Tetragonal Mg2AgInSe4 from first principles

The starting structure is a calculated one from the Alexandria database (agm004872727).

Method
We optimised the atoms and lattice with plane-wave HSE06 in VASP, keeping the symmetry. We then ran SCAN (GPAW) on the result. For comparison we relaxed it with r2SCAN (VASP) and the machine-learned potential PET-MAD-S 1.6.

Computing times, on virtual CPUs of a shared Intel Xeon server
Method | k-points | One run
HSE06 (VASP) | 2×2×2 | not given
r2SCAN (VASP) | 6×6×6 | not given
SCAN (GPAW) | 6×6×6 | 6 min on 4 CPUs
TPSSh (VASP) | 3×3×3 | not given
PET-MAD-S 1.6 | n/a | under 1 s on 1 CPU
One run is the wall time to compute the 8-atom cell from scratch, at fixed geometry with those k-points, plus any analysis of its bands, orbitals and charges, which differs between methods. Semilocal runs correct the energies, forces and stresses of HSE06 (VASP) and TPSSh (VASP) for a coarse k-mesh, and a single run's time leaves them out.

The HSE06 k-mesh is coarse, which can put its gap about 0.1 eV off.

Structure
The crystal is tetragonal (I-42m). Its primitive cell in extended XYZ format, in Å:
8
Lattice="-3.0368 3.0368 5.8997 3.0368 -3.0368 5.8997 3.0368 3.0368 -5.8997" pbc="T T T"
Mg 3.037 0 2.95
Mg 0 3.037 2.95
Se 1.483 -1.483 4.375
Se 1.554 1.554 1.525
Se -1.483 1.483 4.375
Se 1.483 1.483 7.424
Ag 0 0 0
In 0 0 5.9

Mg has 4 Se at 2.58 Å; In has 4 Se at 2.59 Å; Ag has 4 Se at 2.67 Å.

Stability
At 0 K, PBEsol in the program VASP finds no imaginary vibration at the zone centre.

Properties
Property | HSE06 | r2SCAN | PET-MAD-S 1.6 | SCAN
Band gap (eV) | 2.23 | 1.69 | n/a | 1.62
Formation energy (eV/atom) | −0.986 | −0.998 | −0.994 | n/a
Volume per atom (Å³) | 27.20 | 27.09 | 27.09 | n/a
Bulk modulus (GPa) | 49 | 51 | 47 | n/a
Harmonic-mean electron mass (m_e) | n/a | 0.169 | n/a | n/a
Harmonic-mean hole mass (m_e) | n/a | 0.44 | n/a | n/a
Shear modulus (GPa) | 16 | 16 | 15 | n/a
Debye temperature from elasticity (K) | 211 | 208 | 204 | n/a

In HSE06 the gap is direct; the valence edge is mainly Se p and Ag d. N12 in the program VASP disagrees on the formation energy, giving −0.688 eV/atom.